Computed properties of GaPbIO6 (P312)

The starting structure is a calculated one from the Alexandria database (agm005093610).

How was it computed?
Structure relaxed by r2SCAN in our DFT code. Also run on that structure: G0W0@HSE06 (VASP). Relaxed separately: PBEsol (our DFT code) and the machine-learned potential MACE-MPA-0.

Computing times, on virtual CPUs of a shared AMD EPYC server
Method | k-points | One run
r2SCAN (our DFT code) | 6×6×5 | 28 s on 1 CPU
PBEsol (our DFT code) | 6×6×5 | 19 s on 1 CPU
SCAN (VASP) | 6×6×5 | not given
TASK (VASP) | 6×6×5 | not given
DD-r2SCANH (VASP) | 4×4×3 | not given
HSE06 (VASP) | 4×4×3 | not given
G0W0@HSE06 (VASP) | 3×3×3 | not given
evGW0@r2SCAN (VASP) | 3×3×3 | not given
G0W0+BSE (VASP) | 7×7×6 | not given
MACE-MPA-0 | n/a | under 1 s on 1 CPU
One run is the wall time to compute the 9-atom cell from scratch, at fixed geometry with those k-points, plus any analysis of its bands, orbitals and charges, which differs between methods. One run of DD-r2SCANH (VASP) leaves out the run for its permittivity. The time of a method with +BSE in its name includes its semilocal bands and screening, but not the run whose gap it borrows.

The G0W0@HSE06 k-mesh misses a band edge, which was reached by a step of 0.56 eV along the r2SCAN bands. Spin-orbit coupling is left out of the properties listed below, though the crystal holds I and Pb. The formation energy's elemental references include the I2 molecule.

Where are the atoms?
The crystal is trigonal, P312 (No. 149), with a = 5.154 Å, c = 5.437 Å. Its sites are O 6l (0.6275, 0.0138, 0.302); Ga 1d (1/3, 2/3, 1/2); I 1f (2/3, 1/3, 1/2); Pb 1a (0, 0, 0). Ga has 6 O at 1.99 Å; Pb has 6 O at 2.56 Å; I has 6 O at 1.89 Å.

What does the calculation predict?
Property | r2SCAN | G0W0@HSE06 | PBEsol | MACE-MPA-0
Band gap (eV) | 2.32 | 4.46 | 1.60 | n/a
Formation energy (eV/atom) | −1.108 | n/a | −1.076 | −1.172
Volume per atom (Å³) | 13.89 | n/a | 13.86 | 14.59
Mean static permittivity | 17.0 | n/a | 17.6 | n/a
Bulk modulus (GPa) | n/a | n/a | 102 | 82
Harmonic-mean electron mass (m_e) | 0.506 | n/a | 0.479 | n/a

In r2SCAN the gap is indirect; the valence edge is mainly O p and Pb s; the conduction edge is mainly O p and I s. The self-consistent evGW0@r2SCAN in the program VASP gives a band gap of 4.34 eV. Excitons were added by the Bethe-Salpeter equation (G0W0+BSE, in VASP), on r2SCAN bands moved rigidly to the gap of G0W0@HSE06. In tests, such excitons' binding energies lay 10 to 90% above those of published calculations. The ions are held still. In a polar crystal their screening weakens the real binding, at times severalfold if it is well under 1 eV. The equation's k-mesh and limited bands can put its refractive index 5% off, or 10% near the absorption edge. Too narrow a borrowed gap puts the excitons too low by as much, and an index too high. In G0W0+BSE, the lowest direct exciton's binding energy is 0.53 eV, the lowest bright exciton's energy is 4.29 eV and the mean refractive index at 589 nm is 2.01. The binding energy counts from the smallest direct gap, and that exciton is bright.

What is known of its stability?
At 0 K, r2SCAN finds no imaginary vibration at the zone centre.